Relaxed structures: Sr2AuAg3Al4

In Sr2AuAg3Al4, one Al atom in 12 (site 2 of 3) was replaced by Si, In or Sn. All runs used one cell of 30 atoms, in which the atoms and the lattice relaxed.

Sr2AuAg3Al4 (C222), relaxed in r2SCAN:
{"group": "C222", "cell": {"a": 6.29, "b": 6.311, "c": 10.994}, "sites": [["Ag", "2a", 0, 0, 0], ["Ag", "4k", 0.25, 0.25, 0.6346], ["Al", "2c", 0, 0.5, 0.5], ["Al", "2d", 0, 0, 0.5], ["Al", "4k", 0.25, 0.25, 0.8771], ["Au", "2b", 0, 0.5, 0], ["Sr", "4k", 0.25, 0.25, 0.2488]]}

Sr2AuAg3Al4 (C222), relaxed in PBEsol:
{"group": "C222", "cell": {"a": 6.23, "b": 6.26, "c": 10.9}, "sites": [["Ag", "2a", 0, 0, 0], ["Ag", "4k", 0.25, 0.25, 0.6345], ["Al", "2c", 0, 0.5, 0.5], ["Al", "2d", 0, 0, 0.5], ["Al", "4k", 0.25, 0.25, 0.8752], ["Au", "2b", 0, 0.5, 0], ["Sr", "4k", 0.25, 0.25, 0.2491]]}

Sr2AuAg3Al4 (C222), relaxed in r2SCAN+SOC:
{"group": "C222", "cell": {"a": 6.294, "b": 6.308, "c": 10.967}, "sites": [["Ag", "2a", 0, 0, 0], ["Ag", "4k", 0.25, 0.25, 0.6347], ["Al", "2c", 0, 0.5, 0.5], ["Al", "2d", 0, 0, 0.5], ["Al", "4k", 0.25, 0.25, 0.878], ["Au", "2b", 0, 0.5, 0], ["Sr", "4k", 0.25, 0.25, 0.2483]]}

Sr2AuAg3Al4 (C222), relaxed in HSE06:
{"group": "C222", "cell": {"a": 6.312, "b": 6.332, "c": 11.06}, "sites": [["Ag", "2a", 0, 0, 0], ["Ag", "4k", 0.25, 0.25, 0.6356], ["Al", "2c", 0, 0.5, 0.5], ["Al", "2d", 0, 0, 0.5], ["Al", "4k", 0.25, 0.25, 0.8782], ["Au", "2b", 0, 0.5, 0], ["Sr", "4k", 0.25, 0.25, 0.2492]]}

Sr2AuAg3Al4 (C222), relaxed in HISS:
{"group": "C222", "cell": {"a": 6.312, "b": 6.326, "c": 11.068}, "sites": [["Ag", "2a", 0, 0, 0], ["Ag", "4k", 0.25, 0.25, 0.6363], ["Al", "2c", 0, 0.5, 0.5], ["Al", "2d", 0, 0, 0.5], ["Al", "4k", 0.25, 0.25, 0.8791], ["Au", "2b", 0, 0.5, 0], ["Sr", "4k", 0.25, 0.25, 0.2492]]}

Si substituting for Al (site 2 of 3) in Sr2AuAg3Al4 (C222), 1 in 12, relaxed in r2SCAN:
{"group": "C222", "cell": {"a": 6.305, "b": 18.894, "c": 10.926}, "sites": [["Ag", "2a", 0, 0, 0], ["Ag", "4g", 0, 0.3332, 0], ["Ag", "4k", 0.25, 0.25, 0.367], ["Ag", "8l", 0.2468, 0.0818, 0.6331], ["Al", "2c", 0, 0.5, 0.5], ["Al", "4h", 0, 0.1668, 0.5], ["Al", "4h", 0, 0.3357, 0.5], ["Al", "4k", 0.25, 0.25, 0.1233], ["Al", "8l", 0.2492, 0.4166, 0.8771], ["Au", "2b", 0, 0.5, 0], ["Au", "4g", 0, 0.1668, 0], ["Si", "2d", 0, 0, 0.5], ["Sr", "4k", 0.25, 0.25, 0.7503], ["Sr", "8l", 0.2478, 0.0825, 0.2514]]}

Si substituting for Al (site 2 of 3) in Sr2AuAg3Al4 (C222), 1 in 12, relaxed in PBEsol:
{"group": "C222", "cell": {"a": 6.247, "b": 18.733, "c": 10.832}, "sites": [["Ag", "2a", 0, 0, 0], ["Ag", "4g", 0, 0.3332, 0], ["Ag", "4k", 0.25, 0.25, 0.367], ["Ag", "8l", 0.246, 0.0816, 0.6329], ["Al", "2c", 0, 0.5, 0.5], ["Al", "4h", 0, 0.1667, 0.5], ["Al", "4h", 0, 0.3355, 0.5], ["Al", "4k", 0.25, 0.25, 0.1253], ["Al", "8l", 0.2491, 0.4165, 0.875], ["Au", "2b", 0, 0.5, 0], ["Au", "4g", 0, 0.1667, 0], ["Si", "2d", 0, 0, 0.5], ["Sr", "4k", 0.25, 0.25, 0.7501], ["Sr", "8l", 0.2483, 0.0826, 0.2514]]}

Si substituting for Al (site 2 of 3) in Sr2AuAg3Al4 (C222), 1 in 12, relaxed in r2SCAN+SOC:
{"group": "C222", "cell": {"a": 6.308, "b": 18.883, "c": 10.898}, "sites": [["Ag", "2a", 0, 0, 0], ["Ag", "4g", 0, 0.3332, 0], ["Ag", "4k", 0.25, 0.25, 0.3667], ["Ag", "8l", 0.2467, 0.0818, 0.6332], ["Al", "2c", 0, 0.5, 0.5], ["Al", "4h", 0, 0.1669, 0.5], ["Al", "4h", 0, 0.3357, 0.5], ["Al", "4k", 0.25, 0.25, 0.1225], ["Al", "8l", 0.2491, 0.4166, 0.8779], ["Au", "2b", 0, 0.5, 0], ["Au", "4g", 0, 0.1667, 0], ["Si", "2d", 0, 0, 0.5], ["Sr", "4k", 0.25, 0.25, 0.751], ["Sr", "8l", 0.2478, 0.0826, 0.2508]]}

Si substituting for Al (site 2 of 3) in Sr2AuAg3Al4 (C222), 1 in 12, relaxed in HSE06:
{"group": "C222", "cell": {"a": 6.327, "b": 18.981, "c": 10.981}, "sites": [["Ag", "2a", 0, 0, 0], ["Ag", "4g", 0, 0.3324, 0], ["Ag", "4k", 0.25, 0.25, 0.3678], ["Ag", "8l", 0.2471, 0.0811, 0.6352], ["Al", "2c", 0, 0.5, 0.5], ["Al", "4h", 0, 0.1651, 0.5], ["Al", "4h", 0, 0.3371, 0.5], ["Al", "4k", 0.25, 0.25, 0.1233], ["Al", "8l", 0.2488, 0.4162, 0.8793], ["Au", "2b", 0, 0.5, 0], ["Au", "4g", 0, 0.1673, 0], ["Si", "2d", 0, 0, 0.5], ["Sr", "4k", 0.25, 0.25, 0.7493], ["Sr", "8l", 0.2475, 0.0825, 0.2511]]}

Si substituting for Al (site 2 of 3) in Sr2AuAg3Al4 (C222), 1 in 12, relaxed in HISS:
{"group": "C222", "cell": {"a": 6.323, "b": 18.97, "c": 10.987}, "sites": [["Ag", "2a", 0, 0, 0], ["Ag", "4g", 0, 0.3318, 0], ["Ag", "4k", 0.25, 0.25, 0.3683], ["Ag", "8l", 0.2468, 0.0807, 0.6365], ["Al", "2c", 0, 0.5, 0.5], ["Al", "4h", 0, 0.1644, 0.5], ["Al", "4h", 0, 0.338, 0.5], ["Al", "4k", 0.25, 0.25, 0.1233], ["Al", "8l", 0.2486, 0.4159, 0.881], ["Au", "2b", 0, 0.5, 0], ["Au", "4g", 0, 0.1677, 0], ["Si", "2d", 0, 0, 0.5], ["Sr", "4k", 0.25, 0.25, 0.7488], ["Sr", "8l", 0.2474, 0.0825, 0.2508]]}

In substituting for Al (site 2 of 3) in Sr2AuAg3Al4 (C222), 1 in 12, relaxed in r2SCAN:
{"group": "C222", "cell": {"a": 6.323, "b": 19.029, "c": 11.015}, "sites": [["Ag", "2a", 0, 0, 0], ["Ag", "4g", 0, 0.3346, 0], ["Ag", "4k", 0.25, 0.25, 0.3604], ["Ag", "8l", 0.2392, 0.4121, 0.6376], ["Al", "2c", 0, 0.5, 0.5], ["Al", "4h", 0, 0.1703, 0.5], ["Al", "4h", 0, 0.33, 0.5], ["Al", "4k", 0.25, 0.25, 0.1184], ["Al", "8l", 0.2495, 0.4174, 0.8782], ["Au", "2b", 0, 0.5, 0], ["Au", "4g", 0, 0.1656, 0], ["In", "2d", 0, 0, 0.5], ["Sr", "4k", 0.25, 0.25, 0.7554], ["Sr", "8l", 0.2483, 0.0837, 0.2479]]}

In substituting for Al (site 2 of 3) in Sr2AuAg3Al4 (C222), 1 in 12, relaxed in PBEsol:
{"group": "C222", "cell": {"a": 6.257, "b": 18.853, "c": 10.936}, "sites": [["Ag", "2a", 0, 0, 0], ["Ag", "4g", 0, 0.3338, 0], ["Ag", "4k", 0.25, 0.25, 0.362], ["Ag", "8l", 0.2391, 0.4125, 0.6382], ["Al", "2c", 0, 0.5, 0.5], ["Al", "4h", 0, 0.1692, 0.5], ["Al", "4h", 0, 0.3308, 0.5], ["Al", "4k", 0.25, 0.25, 0.1222], ["Al", "8l", 0.2494, 0.417, 0.8767], ["Au", "2b", 0, 0.5, 0], ["Au", "4g", 0, 0.1662, 0], ["In", "2d", 0, 0, 0.5], ["Sr", "4k", 0.25, 0.25, 0.754], ["Sr", "8l", 0.2481, 0.0836, 0.2479]]}

In substituting for Al (site 2 of 3) in Sr2AuAg3Al4 (C222), 1 in 12, relaxed in r2SCAN+SOC:
{"group": "C222", "cell": {"a": 6.329, "b": 19.017, "c": 10.986}, "sites": [["Ag", "2a", 0, 0, 0], ["Ag", "4g", 0, 0.3349, 0], ["Ag", "4k", 0.25, 0.25, 0.3599], ["Ag", "8l", 0.2392, 0.412, 0.6376], ["Al", "2c", 0, 0.5, 0.5], ["Al", "4h", 0, 0.1704, 0.5], ["Al", "4h", 0, 0.3298, 0.5], ["Al", "4k", 0.25, 0.25, 0.1172], ["Al", "8l", 0.2496, 0.4175, 0.8787], ["Au", "2b", 0, 0.5, 0], ["Au", "4g", 0, 0.1655, 0], ["In", "2d", 0, 0, 0.5], ["Sr", "4k", 0.25, 0.25, 0.756], ["Sr", "8l", 0.2484, 0.0837, 0.2476]]}

In substituting for Al (site 2 of 3) in Sr2AuAg3Al4 (C222), 1 in 12, relaxed in HSE06:
{"group": "C222", "cell": {"a": 6.351, "b": 19.121, "c": 11.07}, "sites": [["Ag", "2a", 0, 0, 0], ["Ag", "4g", 0, 0.3361, 0], ["Ag", "4k", 0.25, 0.25, 0.3567], ["Ag", "8l", 0.239, 0.4115, 0.6376], ["Al", "2c", 0, 0.5, 0.5], ["Al", "4h", 0, 0.1715, 0.5], ["Al", "4h", 0, 0.3287, 0.5], ["Al", "4k", 0.25, 0.25, 0.1142], ["Al", "8l", 0.2496, 0.4182, 0.8783], ["Au", "2b", 0, 0.5, 0], ["Au", "4g", 0, 0.1644, 0], ["In", "2d", 0, 0, 0.5], ["Sr", "4k", 0.25, 0.25, 0.7568], ["Sr", "8l", 0.2481, 0.0837, 0.2487]]}

In substituting for Al (site 2 of 3) in Sr2AuAg3Al4 (C222), 1 in 12, relaxed in HISS:
{"group": "C222", "cell": {"a": 6.359, "b": 19.247, "c": 10.995}, "sites": [["Ag", "2a", 0, 0, 0], ["Ag", "4g", 0, 0.3415, 0], ["Ag", "4k", 0.25, 0.25, 0.3472], ["Ag", "8l", 0.239, 0.4096, 0.6332], ["Al", "2c", 0, 0.5, 0.5], ["Al", "4h", 0, 0.1753, 0.5], ["Al", "4h", 0, 0.3242, 0.5], ["Al", "4k", 0.25, 0.25, 0.1016], ["Al", "8l", 0.2495, 0.4208, 0.8752], ["Au", "2b", 0, 0.5, 0], ["Au", "4g", 0, 0.1593, 0], ["In", "2d", 0, 0, 0.5], ["Sr", "4k", 0.25, 0.25, 0.7621], ["Sr", "8l", 0.2483, 0.0841, 0.2509]]}

Sn substituting for Al (site 2 of 3) in Sr2AuAg3Al4 (C222), 1 in 12, relaxed in r2SCAN:
{"group": "C222", "cell": {"a": 6.353, "b": 19.014, "c": 10.979}, "sites": [["Ag", "2a", 0, 0, 0], ["Ag", "4g", 0, 0.3319, 0], ["Ag", "4k", 0.25, 0.25, 0.3653], ["Ag", "8l", 0.2384, 0.4134, 0.6407], ["Al", "2c", 0, 0.5, 0.5], ["Al", "4h", 0, 0.1683, 0.5], ["Al", "4h", 0, 0.3337, 0.5], ["Al", "4k", 0.25, 0.25, 0.1224], ["Al", "8l", 0.2487, 0.416, 0.8819], ["Au", "2b", 0, 0.5, 0], ["Au", "4g", 0, 0.1678, 0], ["Sn", "2d", 0, 0, 0.5], ["Sr", "4k", 0.25, 0.25, 0.7524], ["Sr", "8l", 0.2469, 0.0833, 0.2467]]}

Sn substituting for Al (site 2 of 3) in Sr2AuAg3Al4 (C222), 1 in 12, relaxed in PBEsol:
{"group": "C222", "cell": {"a": 6.286, "b": 18.839, "c": 10.904}, "sites": [["Ag", "2a", 0, 0, 0], ["Ag", "4g", 0, 0.3317, 0], ["Ag", "4k", 0.25, 0.25, 0.3656], ["Ag", "8l", 0.2387, 0.4135, 0.6405], ["Al", "2c", 0, 0.5, 0.5], ["Al", "4h", 0, 0.168, 0.5], ["Al", "4h", 0, 0.3336, 0.5], ["Al", "4k", 0.25, 0.25, 0.1252], ["Al", "8l", 0.2487, 0.4159, 0.8795], ["Au", "2b", 0, 0.5, 0], ["Au", "4g", 0, 0.1679, 0], ["Sn", "2d", 0, 0, 0.5], ["Sr", "4k", 0.25, 0.25, 0.7518], ["Sr", "8l", 0.247, 0.0833, 0.247]]}

Sn substituting for Al (site 2 of 3) in Sr2AuAg3Al4 (C222), 1 in 12, relaxed in r2SCAN+SOC:
{"group": "C222", "cell": {"a": 6.349, "b": 19.003, "c": 10.963}, "sites": [["Ag", "2a", 0, 0, 0], ["Ag", "4g", 0, 0.3319, 0], ["Ag", "4k", 0.25, 0.25, 0.365], ["Ag", "8l", 0.2385, 0.4134, 0.6408], ["Al", "2c", 0, 0.5, 0.5], ["Al", "4h", 0, 0.1684, 0.5], ["Al", "4h", 0, 0.3337, 0.5], ["Al", "4k", 0.25, 0.25, 0.1217], ["Al", "8l", 0.2486, 0.416, 0.8824], ["Au", "2b", 0, 0.5, 0], ["Au", "4g", 0, 0.1677, 0], ["Sn", "2d", 0, 0, 0.5], ["Sr", "4k", 0.25, 0.25, 0.7529], ["Sr", "8l", 0.247, 0.0833, 0.2462]]}

Sn substituting for Al (site 2 of 3) in Sr2AuAg3Al4 (C222), 1 in 12, relaxed in HSE06:
{"group": "C222", "cell": {"a": 6.392, "b": 19.149, "c": 11.001}, "sites": [["Ag", "2a", 0, 0, 0], ["Ag", "4g", 0, 0.3294, 0], ["Ag", "4k", 0.25, 0.25, 0.3693], ["Ag", "8l", 0.2382, 0.415, 0.645], ["Al", "2c", 0, 0.5, 0.5], ["Al", "4h", 0, 0.1654, 0.5], ["Al", "4h", 0, 0.3373, 0.5], ["Al", "4k", 0.25, 0.25, 0.1248], ["Al", "8l", 0.2484, 0.4148, 0.8868], ["Au", "2b", 0, 0.5, 0], ["Au", "4g", 0, 0.1698, 0], ["Sn", "2d", 0, 0, 0.5], ["Sr", "4k", 0.25, 0.25, 0.7487], ["Sr", "8l", 0.2461, 0.0834, 0.2452]]}

Sn substituting for Al (site 2 of 3) in Sr2AuAg3Al4 (C222), 1 in 12, relaxed in HISS:
{"group": "C222", "cell": {"a": 6.371, "b": 19.211, "c": 10.983}, "sites": [["Ag", "2a", 0, 0, 0], ["Ag", "4g", 0, 0.327, 0], ["Ag", "4k", 0.25, 0.25, 0.3754], ["Ag", "8l", 0.2388, 0.4167, 0.6486], ["Al", "2c", 0, 0.5, 0.5], ["Al", "4h", 0, 0.1618, 0.5], ["Al", "4h", 0, 0.3414, 0.5], ["Al", "4k", 0.25, 0.25, 0.1282], ["Al", "8l", 0.2479, 0.4135, 0.8904], ["Au", "2b", 0, 0.5, 0], ["Au", "4g", 0, 0.1713, 0], ["Sn", "2d", 0, 0, 0.5], ["Sr", "4k", 0.25, 0.25, 0.7448], ["Sr", "8l", 0.2459, 0.0834, 0.2433]]}
